Magnetic moments of BeFe5O8 (F-43m)

The starting structure is that of Fe5ZnO8 (F-43m), with Zn replaced by Be.

VASP relaxed the atoms and the lattice in PBE+U, with PBE PAW potentials (Be, O, Fe_pv), a 520 eV cutoff, Gaussian smearing of 0.05 eV, U = 5.3 eV on Fe d and 5×5×5 k-points along the computed cell's own vectors. r2SCAN was run once at that geometry, with no U, from the same starting spins. The spins are collinear and spin–orbit coupling is left out, so no moment has an orbital part. An atom's moment is the part within a sphere round it, so the atoms' moments needn't add up to the cell's. In a test, such moments on V to Ni lay typically 0.2 to 0.4 μB from measured ordered moments. In a test, a search of spin orders like the one below ended with antiparallel spins for three in four known antiferromagnets, and with parallel ones for seven in eight ferromagnets.

Computing times, on virtual CPUs of a shared Intel Xeon server
Method | k-points | Work | Runs | Total CPU time
PBE+U (VASP) | 5×5×5 | 1 cell of 14 atoms, relaxed | 9 | 28 min
r2SCAN (VASP) | 5×5×5 | 1 cell of 14 atoms, fixed geometry | 1 | 8.9 min
A total includes any relaxation, mostly from another method's geometry, and further runs for band edges, spin states, other properties or references, whose cells and meshes can differ.

A machine-learned potential finds that the relaxed structure, once disturbed, distorts and gains about 5 meV per atom or more. The PBE+U formation energy is against the pure elements, each relaxed by the same method but with no U on Fe. It includes the fitted corrections of Wang et al. (2021) that the Materials Project uses: −0.687 eV for each O and −2.256 eV for each Fe. In a test on known compounds, such values lay typically 0.05 eV per atom from measured enthalpies, and over 0.18 in one case of ten. It doesn't show whether the crystal is stable against other compounds.

The crystal is cubic (F-43m). Its 14-atom cell in POSCAR format:
BeFe5O8
1.0
0 4.1494 4.1494
4.1494 0 4.1494
4.1494 4.1494 0
Be O Fe
1 8 5
Direct
0.5 0.5 0.5
0.3547 0.8818 0.8818
0.8818 0.8818 0.8818
0.8818 0.3547 0.8818
0.8818 0.8818 0.3547
0.3787 0.3787 0.8638
0.3787 0.8638 0.3787
0.3787 0.3787 0.3787
0.8638 0.3787 0.3787
0.75 0.75 0.75
0.129 0.129 0.613
0.129 0.129 0.129
0.129 0.613 0.129
0.613 0.129 0.129

Spin moments in μB, in the same order of atoms:
PBE+U: 0.02 0.08 0.08 0.08 0.08 0.23 0.23 0.23 0.23 −4.16 4.16 4.16 4.16 4.16
r2SCAN: 0.02 0.10 0.10 0.10 0.10 0.31 0.31 0.31 0.31 −3.87 3.98 3.98 3.98 3.98

Net spin moment of the 14-atom cell: PBE+U gives 14.00 μB, r2SCAN gives 14.00 μB
Formation energy: PBE+U gives −1.786 eV/atom
Volume: PBE+U gives 10.21 Å³ per atom

In PBE+U the state given has antiparallel spins that don't cancel, and a gap at the computed k-points. Its spins started with sizes of 5 μB on Fe. The crystal was first relaxed from a start with parallel spins, and two other patterns of signs were then tried at that geometry. The lower lay 120 meV per atom of Fe below the first state, so it was relaxed in its turn and is the one given. The first had parallel spins, with a net moment of 24.00 μB for this cell. An order that wasn't tried may lie lower. The relaxation kept the symmetry of the atoms and their starting spins. Any distortions of under 0.02 Å were then averaged out.